Relaxed structures: MgBeO2

Films of MgBeO2 with (11-20) faces were cut to different thicknesses. Each has the bulk's composition, and bare surfaces. The in-plane lattice was held at the bulk's, and all atoms relaxed.

The (11-20) surface of MgBeO2 (P3m1), 4.5 Å film, relaxed in PBEsol (VASP):
12
Lattice="4.8166 0 0 0 5.2072 0 0 0 16.0064" pbc="T T F"
O 3.227 0.906 6.399
Mg 2.411 4.401 6.448
O 0.495 4.424 6.68
Be 4.672 0.653 6.835
O 0.451 1.693 8.003
Mg 2.462 1.723 8.003
O 3.144 3.514 8.003
Be 4.775 3.546 8.003
Be 4.672 0.653 9.171
O 0.495 4.424 9.326
O 3.227 0.906 9.608
Mg 2.411 4.401 9.559

The (11-20) surface of MgBeO2 (P3m1), 7.5 Å film, relaxed in PBEsol (VASP):
20
Lattice="4.8166 0 0 0 5.2072 0 0 0 19.0127" pbc="T T F"
O 3.284 0.886 6.362
Mg 2.435 4.406 6.411
O 0.567 4.456 6.839
Be 4.675 0.648 6.973
Mg 2.426 1.716 7.89
O 3.144 3.483 7.922
O 0.436 1.719 8.079
Be 4.756 3.517 8.059
O 3.112 0.887 9.506
Be 4.725 0.908 9.506
O 0.391 4.301 9.506
Mg 2.392 4.311 9.506
O 0.436 1.719 10.933
Be 4.756 3.517 10.954
Mg 2.426 1.716 11.123
O 3.144 3.483 11.091
Be 4.675 0.648 12.04
O 0.567 4.456 12.173
Mg 2.435 4.406 12.602
O 3.284 0.886 12.651

The (11-20) surface of MgBeO2 (P3m1), 10.5 Å film, relaxed in PBEsol (VASP):
28
Lattice="4.8166 0 0 0 5.2072 0 0 0 22.0191" pbc="T T F"
O 3.357 0.888 6.356
Mg 2.486 4.422 6.41
O 0.649 4.489 6.949
Be 4.718 0.666 7.045
Mg 2.446 1.72 7.855
O 3.188 3.475 7.898
O 0.466 1.752 8.136
Be 4.781 3.498 8.116
Mg 2.359 4.309 9.438
O 3.101 0.864 9.452
Be 4.699 0.869 9.612
O 0.375 4.313 9.607
O 0.371 1.674 11.01
Mg 2.358 1.701 11.01
O 3.055 3.467 11.01
Be 4.659 3.528 11.01
Be 4.699 0.869 12.407
O 0.375 4.313 12.412
O 3.101 0.864 12.568
Mg 2.359 4.309 12.581
O 0.466 1.752 13.883
Be 4.781 3.498 13.903
O 3.188 3.475 14.121
Mg 2.446 1.72 14.164
Be 4.718 0.666 14.974
O 0.649 4.489 15.07
Mg 2.486 4.422 15.609
O 3.357 0.888 15.663

The (11-20) surface of MgBeO2 (P3m1), 13.5 Å film, relaxed in PBEsol (VASP):
36
Lattice="4.8166 0 0 0 5.2072 0 0 0 25.0255" pbc="T T F"
O 3.429 0.897 6.365
Mg 2.545 4.441 6.422
O 0.727 4.521 7.024
Be 4.775 0.689 7.095
Mg 2.49 1.731 7.849
O 3.244 3.479 7.896
O 0.518 1.786 8.171
Be 0.008 3.499 8.156
O 3.125 0.859 9.438
Mg 2.367 4.313 9.409
Be 4.704 0.848 9.681
O 0.393 4.324 9.672
Mg 2.333 1.699 10.968
O 3.044 3.456 10.976
O 0.352 1.677 11.068
Be 4.642 3.5 11.06
O 3.037 0.843 12.513
Be 4.638 0.859 12.513
O 0.319 4.29 12.513
Mg 2.3 4.3 12.513
O 0.352 1.677 13.958
O 3.044 3.456 14.049
Be 4.642 3.5 13.966
Mg 2.333 1.699 14.057
Be 4.704 0.848 15.344
O 0.393 4.324 15.354
O 3.125 0.859 15.587
Mg 2.367 4.313 15.616
O 0.518 1.786 16.855
Be 0.008 3.499 16.869
O 3.244 3.479 17.13
Mg 2.49 1.731 17.176
Be 4.775 0.689 17.931
O 0.727 4.521 18.001
Mg 2.545 4.441 18.604
O 3.429 0.897 18.661
